Relaxed structures from a DFT study of Ta on Ga's site in Ga2O3 (R-3c)

They can include metastable forms, forms that only their symmetry keeps from distorting, and reference structures, such as a clean host or a free molecule. Many lattices were held, and may come from another functional.

A supercell with the defect (31 Ga, 48 O and 1 Ta atoms, charge +2), relaxed in r2SCAN:
80
Lattice="-4.9964 -8.6539 0 -9.9927 0 0 -4.9964 -2.8846 -8.9768" pbc="T T T"
Ga -14.988 -8.653 -8.678
Ga -10.029 -8.606 -8.729
Ga -7.517 -4.38 -8.729
Ga -12.431 -4.318 -8.73
O -13.99 -10.101 -7.854
O -9.075 -10.094 -7.86
O -16.741 -8.79 -7.854
O -14.234 -7.062 -7.854
O -9.247 -7.082 -7.863
O -11.504 -5.758 -7.865
O -9.226 -4.463 -7.863
O -14.194 -4.4 -7.86
O -6.706 -2.807 -7.86
O -11.746 -8.802 -7.846
O -6.485 -5.769 -7.847
O -11.746 -2.729 -7.845
Ga -12.478 -7.19 -7.036
Ga -7.519 -7.21 -7.036
Ga -9.981 -2.904 -7.036
Ta -4.995 -2.886 -7.003
Ga -17.384 -10.057 -6.403
Ga -12.574 -10.026 -6.403
Ga -15.006 -5.878 -6.402
Ga -9.992 -5.768 -6.432
O -15.694 -10.231 -5.597
O -10.784 -10.236 -5.601
O -13.273 -8.479 -5.598
O -8.27 -8.547 -5.626
O -16 -7.255 -5.596
O -10.983 -7.211 -5.618
O -13.258 -5.876 -5.625
O -8.247 -5.907 -5.619
O -10.748 -4.191 -5.619
O -5.73 -4.223 -5.604
O -8.45 -2.888 -5.626
O -13.465 -2.85 -5.602
Ga -9.993 -8.632 -4.77
Ga -12.471 -4.336 -4.769
Ga -7.512 -4.339 -4.769
Ga -14.989 -8.654 -4.736
Ga -12.49 -7.206 -4.188
Ga -7.497 -7.213 -4.188
Ga -9.988 -2.885 -4.188
Ga -4.995 -2.883 -4.038
O -11.501 -8.653 -3.375
O -6.511 -8.654 -3.357
O -14.23 -7.338 -3.356
O -9.23 -7.342 -3.367
O -11.737 -5.639 -3.367
O -6.741 -5.632 -3.374
O -9.009 -4.322 -3.368
O -4.01 -4.339 -3.365
O -11.734 -3.019 -3.373
O -6.749 -3.01 -3.364
O -9.235 -1.31 -3.357
O -4.227 -1.301 -3.363
Ga -9.992 -5.769 -2.55
Ga -5.009 -5.783 -2.549
Ga -7.501 -1.423 -2.549
Ga -2.477 -1.445 -2.549
Ga -14.988 -8.653 -1.938
Ga -9.977 -8.65 -1.948
Ga -12.495 -4.342 -1.947
Ga -7.505 -4.315 -1.947
O -13.241 -8.767 -1.111
O -8.237 -8.791 -1.112
O -10.724 -7.083 -1.123
O -5.773 -7.087 -1.111
O -13.485 -5.779 -1.111
O -8.49 -5.746 -1.122
O -10.762 -4.481 -1.123
O -5.759 -4.45 -1.137
O -3.26 -2.766 -1.136
O -8.255 -2.74 -1.113
O -10.962 -1.455 -1.109
O -5.968 -1.441 -1.136
Ga -12.45 -7.195 -0.334
Ga -7.528 -7.186 -0.333
Ga -9.998 -2.927 -0.334
Ga -4.996 -2.885 -0.294

A supercell with the defect (63 Ga, 96 O and 1 Ta atoms, charge +2), relaxed in r2SCAN:
160
Lattice="9.9927 -5.7693 -4.4884 0 11.5386 -4.4884 9.9927 5.7693 4.4884" pbc="T T T"
Ta 9.993 5.769 -6.997
Ga 9.98 2.78 -6.408
Ga 7.411 7.274 -6.408
Ga 12.587 7.253 -6.409
O 11.726 0.139 -5.615
O 8.992 1.408 -5.597
O 6.75 2.76 -5.614
O 11.72 2.776 -5.624
O 9.259 4.433 -5.601
O 14.22 4.466 -5.615
O 6.537 5.769 -5.624
O 11.517 5.802 -5.601
O 4.25 7.083 -5.615
O 9.203 7.073 -5.6
O 14.269 7.083 -5.597
O 6.716 8.816 -5.597
O 11.721 8.762 -5.624
O 9.007 10.082 -5.614
O 14.002 10.086 -5.615
Ga 9.997 -0.007 -4.768
Ga 7.473 4.319 -4.754
Ga 12.509 4.312 -4.754
Ga 4.988 8.654 -4.768
Ga 9.997 8.676 -4.753
Ga 14.993 8.661 -4.768
Ga 9.954 -2.839 -4.25
Ga 2.558 10.107 -4.25
Ga 7.488 1.436 -4.185
Ga 12.49 1.434 -4.191
Ga 4.989 5.774 -4.191
Ga 14.998 5.767 -4.185
Ga 17.467 10.039 -4.25
Ga 7.493 10.105 -4.185
Ga 12.499 10.1 -4.191
Ga 9.993 5.769 -4.026
O 10.905 -4.325 -3.37
O 8.24 -3.044 -3.358
O 13.232 -3.025 -3.371
O 5.756 -1.314 -3.368
O 10.742 -1.323 -3.37
O 8.48 -0.005 -3.364
O 13.472 -0.004 -3.368
O 5.752 1.316 -3.37
O 10.751 1.308 -3.368
O 15.743 1.308 -3.362
O 3.254 3.02 -3.362
O 8.254 3.018 -3.37
O 13.241 3.011 -3.366
O 5.98 4.336 -3.366
O 10.979 4.314 -3.363
O 15.97 4.323 -3.37
O 3.254 5.644 -3.368
O 8.239 5.643 -3.363
O 13.245 5.639 -3.37
O 5.75 7.343 -3.368
O 15.75 7.346 -3.364
O 0.757 7.362 -3.37
O 10.761 7.351 -3.363
O 3.476 8.667 -3.37
O 8.48 8.651 -3.37
O 13.478 8.656 -3.368
O 18.502 8.657 -3.358
O 0.796 10.026 -3.37
O 5.75 9.966 -3.364
O 10.758 9.961 -3.366
O 15.76 9.964 -3.37
O 18.278 11.606 -3.37
O 3.237 11.694 -3.358
O 8.257 11.668 -3.37
O 13.254 11.669 -3.368
O 10.981 12.98 -3.362
O 15.99 12.971 -3.37
Ga 7.494 -1.43 -2.542
Ga 12.482 -1.434 -2.544
Ga 4.997 2.891 -2.544
Ga 9.987 2.864 -2.524
Ga 14.984 2.882 -2.544
Ga 2.51 7.215 -2.543
Ga 7.48 7.226 -2.524
Ga 12.512 7.217 -2.525
Ga 17.477 7.205 -2.542
Ga 5.007 11.533 -2.542
Ga 9.998 11.535 -2.544
Ga 14.986 11.527 -2.543
Ga 5.011 0.002 -1.964
Ga 14.985 -0.006 -1.951
Ga 2.495 4.333 -1.951
Ga 17.478 4.338 -1.963
Ga 7.489 12.967 -1.963
Ga 12.498 12.981 -1.951
Ga 9.988 -0.007 -1.94
Ga 7.491 4.325 -1.926
Ga 12.495 4.324 -1.926
Ga 4.993 8.661 -1.94
Ga 9.993 8.658 -1.926
Ga 14.997 8.653 -1.94
O 4.02 -1.436 -1.13
O 1.741 -0.11 -1.112
O 6.742 -0.127 -1.125
O 11.731 -0.142 -1.123
O 16.739 -0.137 -1.115
O 4.26 1.575 -1.13
O 9.237 1.569 -1.122
O 14.236 1.568 -1.117
O 19.21 1.563 -1.112
O 1.505 2.88 -1.115
O 6.512 2.887 -1.12
O 11.508 2.88 -1.119
O 16.491 2.902 -1.13
O 4.233 4.195 -1.117
O 9.238 4.199 -1.126
O 14.23 4.196 -1.12
O 19.219 4.199 -1.13
O 6.733 5.902 -1.119
O 11.73 5.901 -1.126
O 16.724 5.902 -1.125
O 4.004 7.22 -1.123
O 9.01 7.208 -1.126
O 14.008 7.215 -1.122
O 6.733 8.523 -1.122
O 11.737 8.526 -1.119
O 9.237 10.225 -1.12
O 14.243 10.23 -1.123
O 6.512 11.532 -1.124
O 11.509 11.545 -1.117
O 9.226 12.831 -1.13
O 6.739 14.545 -1.13
O 11.734 14.565 -1.115
O 9.027 15.855 -1.112
Ga 7.496 1.442 -0.301
Ga 12.492 1.435 -0.298
Ga 2.54 1.463 -0.341
Ga 17.449 1.468 -0.341
Ga 4.99 5.772 -0.298
Ga 9.993 5.769 -0.293
Ga 14.988 5.77 -0.301
Ga 7.494 10.095 -0.301
Ga 12.497 10.101 -0.298
Ga 9.99 14.377 -0.341
Ga 5.005 2.89 0.294
Ga 9.998 2.88 0.299
Ga 14.981 2.89 0.294
Ga 7.488 7.209 0.299
Ga 12.492 7.218 0.298
Ga 9.993 11.529 0.294
O 5.977 1.442 1.121
O 8.257 2.752 1.12
O 13.251 2.753 1.126
O 5.751 4.456 1.126
O 10.751 4.459 1.125
O 8.479 5.768 1.125
O 13.474 5.774 1.12
O 10.749 7.081 1.125
O 8.248 8.782 1.12
O 10.977 10.099 1.126
O 8.253 11.411 1.121
Ga 7.496 4.322 1.921
Ga 12.494 4.331 1.921
Ga 9.988 8.655 1.921
Ga 9.993 5.769 2.528

A supercell with the defect (31 Ga, 48 O and 1 Ta atoms, charge +2), relaxed in HSE06:
80
Lattice="-4.9859 -8.6358 0 -9.9717 0 0 -4.9859 -2.8786 -8.9693" pbc="T T T"
Ga -14.957 -8.635 -8.665
Ga -10.01 -8.588 -8.718
Ga -7.501 -4.374 -8.718
Ga -12.403 -4.309 -8.719
O -9.062 -10.076 -7.851
O -9.227 -7.07 -7.856
O -11.482 -5.746 -7.858
O -9.206 -4.452 -7.856
O -14.163 -4.385 -7.851
O -6.688 -2.806 -7.851
O -13.963 -10.081 -7.846
O -16.706 -8.771 -7.846
O -11.722 -8.782 -7.839
O -14.204 -7.05 -7.846
O -6.474 -5.759 -7.84
O -11.719 -2.725 -7.839
Ga -12.451 -7.175 -7.033
Ga -7.504 -7.194 -7.034
Ga -9.96 -2.9 -7.033
Ta -4.985 -2.88 -6.991
Ga -17.347 -10.034 -6.395
Ga -12.55 -10.006 -6.395
Ga -14.974 -5.868 -6.394
Ga -9.972 -5.757 -6.422
O -15.664 -10.208 -5.591
O -10.761 -10.214 -5.599
O -13.246 -8.466 -5.591
O -8.253 -8.532 -5.621
O -15.963 -7.239 -5.59
O -10.958 -7.197 -5.613
O -13.232 -5.863 -5.62
O -8.231 -5.893 -5.614
O -10.727 -4.185 -5.614
O -5.719 -4.215 -5.602
O -8.431 -2.882 -5.62
O -13.436 -2.846 -5.6
Ga -9.971 -8.613 -4.769
Ga -12.445 -4.33 -4.768
Ga -7.499 -4.329 -4.769
Ga -14.957 -8.637 -4.734
Ga -12.464 -7.194 -4.18
Ga -7.481 -7.197 -4.179
Ga -9.969 -2.88 -4.18
Ga -4.985 -2.877 -4.023
O -11.478 -8.636 -3.372
O -6.5 -8.636 -3.353
O -14.199 -7.322 -3.352
O -9.209 -7.325 -3.364
O -11.713 -5.63 -3.364
O -6.726 -5.621 -3.371
O -8.993 -4.313 -3.365
O -4.005 -4.33 -3.361
O -11.71 -3.011 -3.37
O -6.733 -3.001 -3.36
O -9.215 -1.31 -3.353
O -4.218 -1.302 -3.359
Ga -9.971 -5.757 -2.552
Ga -4.999 -5.773 -2.551
Ga -7.486 -1.42 -2.551
Ga -2.471 -1.443 -2.551
Ga -14.957 -8.636 -1.93
Ga -9.956 -8.633 -1.941
Ga -12.469 -4.334 -1.94
Ga -7.49 -4.306 -1.94
O -8.221 -8.771 -1.11
O -13.214 -8.748 -1.11
O -10.704 -7.071 -1.122
O -5.763 -7.074 -1.11
O -13.455 -5.768 -1.109
O -8.47 -5.735 -1.121
O -10.741 -4.471 -1.122
O -5.748 -4.44 -1.135
O -3.255 -2.763 -1.133
O -8.24 -2.737 -1.111
O -10.938 -1.453 -1.108
O -5.954 -1.439 -1.134
Ga -12.424 -7.181 -0.338
Ga -7.513 -7.171 -0.338
Ga -9.978 -2.922 -0.339
Ga -4.986 -2.88 -0.295

A supercell with the defect (31 Ga, 48 O and 1 Ta atoms, charge +2), relaxed in PBEsol:
80
Lattice="-5.0039 -8.667 0 -10.0078 0 0 -5.0039 -2.889 -8.9679" pbc="T T T"
Ga -15.011 -8.666 -8.659
Ga -10.045 -8.621 -8.713
Ga -7.527 -4.388 -8.713
Ga -12.45 -4.324 -8.714
O -9.091 -10.113 -7.854
O -9.263 -7.092 -7.854
O -11.519 -5.767 -7.857
O -9.241 -4.472 -7.854
O -14.216 -4.404 -7.853
O -6.713 -2.811 -7.853
O -14.008 -10.117 -7.846
O -16.768 -8.806 -7.845
O -11.766 -8.818 -7.837
O -14.258 -7.07 -7.846
O -6.493 -5.779 -7.839
O -11.765 -2.73 -7.837
Ga -12.497 -7.201 -7.037
Ga -7.531 -7.221 -7.037
Ga -9.996 -2.91 -7.037
Ta -5.003 -2.891 -6.992
Ga -17.412 -10.074 -6.388
Ga -12.591 -10.043 -6.389
Ga -15.03 -5.886 -6.387
Ga -10.008 -5.778 -6.417
O -10.799 -10.254 -5.593
O -15.717 -10.25 -5.592
O -8.283 -8.56 -5.622
O -13.292 -8.491 -5.592
O -16.027 -7.267 -5.59
O -11.002 -7.222 -5.611
O -13.277 -5.887 -5.621
O -8.258 -5.92 -5.613
O -10.764 -4.196 -5.613
O -5.739 -4.229 -5.597
O -13.488 -2.855 -5.594
O -8.464 -2.893 -5.621
Ga -10.009 -8.645 -4.772
Ga -12.491 -4.344 -4.771
Ga -7.524 -4.346 -4.771
Ga -15.011 -8.668 -4.738
Ga -12.509 -7.218 -4.175
Ga -7.509 -7.224 -4.174
Ga -10.004 -2.891 -4.175
Ga -5.003 -2.887 -4.021
O -11.516 -8.666 -3.371
O -6.52 -8.667 -3.354
O -14.252 -7.351 -3.352
O -9.245 -7.355 -3.363
O -11.758 -5.646 -3.362
O -6.754 -5.638 -3.369
O -9.021 -4.329 -3.364
O -4.015 -4.347 -3.362
O -11.752 -3.026 -3.368
O -6.76 -3.016 -3.36
O -9.251 -1.31 -3.352
O -4.234 -1.302 -3.359
Ga -10.008 -5.778 -2.555
Ga -5.018 -5.794 -2.555
Ga -7.513 -1.425 -2.556
Ga -2.48 -1.449 -2.555
Ga -15.011 -8.667 -1.925
Ga -9.992 -8.664 -1.936
Ga -12.514 -4.35 -1.935
Ga -7.517 -4.322 -1.936
O -13.258 -8.782 -1.111
O -8.248 -8.807 -1.111
O -10.739 -7.093 -1.122
O -5.783 -7.097 -1.111
O -13.508 -5.789 -1.109
O -8.505 -5.755 -1.12
O -10.778 -4.492 -1.122
O -5.766 -4.459 -1.136
O -3.265 -2.77 -1.135
O -8.268 -2.743 -1.112
O -10.981 -1.459 -1.108
O -5.979 -1.445 -1.135
Ga -12.469 -7.206 -0.341
Ga -7.54 -7.197 -0.341
Ga -10.014 -2.933 -0.342
Ga -5.004 -2.89 -0.3
